TaTi2AlB (P4/mmm)

This crystal was derived from HfTi2InB (P4/mmm) by replacing In by Al, then replacing Hf by Ta.

Structure relaxed by r2SCAN in our DFT code. Relaxed separately: the hybrid HSE06 (our DFT code) and PBEsol (our DFT code).

Computing times, on virtual CPUs of a shared AMD EPYC server
Method | k-points | One run
r2SCAN (our DFT code) | 9×9×9 | 35 s on 1 CPU
r2SCAN (VASP) | 9×9×9 | not given
PBEsol (our DFT code) | 9×9×9 | 16 s on 1 CPU
r2SCAN+SOC (our DFT code) | 9×9×9 | 43 s on 1 CPU
MS-B86bl (VASP) | 9×9×9 | not given
HSE06 (our DFT code) | 7×7×7 | 34 s on 2 CPUs
HSEsol (our DFT code) | 7×7×7 | 35 s on 2 CPUs
RPA@r2SCAN (VASP) | n/a | not given
PBEsol+DMFT (w2dynamics) | 12×12×12 | not given
One run is the wall time to compute the 5-atom cell from scratch, at fixed geometry with those k-points, plus any analysis of its bands, orbitals and charges, which differs between methods. The RPA's time for a cell covers about twenty starts of its program, on the primitive cell and several k-meshes, which count as one run. DMFT's k-points and times are for primitive cells, which can have fewer atoms, and one run covers its bands and all the iterations of its loop.

A machine-learned potential finds that this structure, once disturbed, distorts and gains at least 9 meV per atom. HSE06 tends to make a metal's bands too wide and its moments too large, so a GGA is often nearer to measurement. The density of states is a broadened average over interpolated bands, and can be 20% or more from the value at the Fermi level itself.

{"space_group": "P4/mmm (No. 123)", "abc_angstrom": [4.235, 4.235, 4.345], "angles": [90, 90, 90], "sites": [["B", "1b", 0, 0, 0.5], ["Ti", "2e", 0, 0.5, 0.5], ["Al", "1c", 0.5, 0.5, 0], ["Ta", "1a", 0, 0, 0]]}

Property | r2SCAN | HSE06 | PBEsol
Formation energy (eV/atom) | −0.351 | −0.385 | −0.306
Volume per atom (Å³) | 15.58 | 15.45 | 15.34
Bulk modulus (GPa) | n/a | 164 | 157
Density of states at E_F (states/eV per atom) | 0.53 | 0.43 | 0.58
Shear modulus (GPa) | n/a | 110 | 97
Debye temperature from elasticity (K) | n/a | 534 | 501

It has no band gap in r2SCAN, and the states at the Fermi level are mainly Ti d and Ta d. It has none in HSE06 or HSEsol either. Dynamical mean-field theory (PBEsol+DMFT in w2dynamics; U = 3.7 eV and J = 0.57 eV on Ti d) describes the paramagnet at 600 K. Such results depend on U and J. The paramagnet is a Fermi liquid. It has a mass enhancement of 1.1 and no large unscreened d moment.

At 0 K, r2SCAN finds no imaginary vibration at the zone centre, though the machine-learned potential PET-MAD-S 1.6 finds it unstable, with imaginary vibration in a supercell of 40 atoms (down to 28i cm⁻¹). The RPA's numerical error is about 5 meV per atom in a crystal with a clear gap and 15 in one without, or at times three times that, so it doesn't resolve smaller differences. In RPA@r2SCAN (VASP), at the r2SCAN geometry, this crystal's formation energy from the elements is −0.303 eV/atom.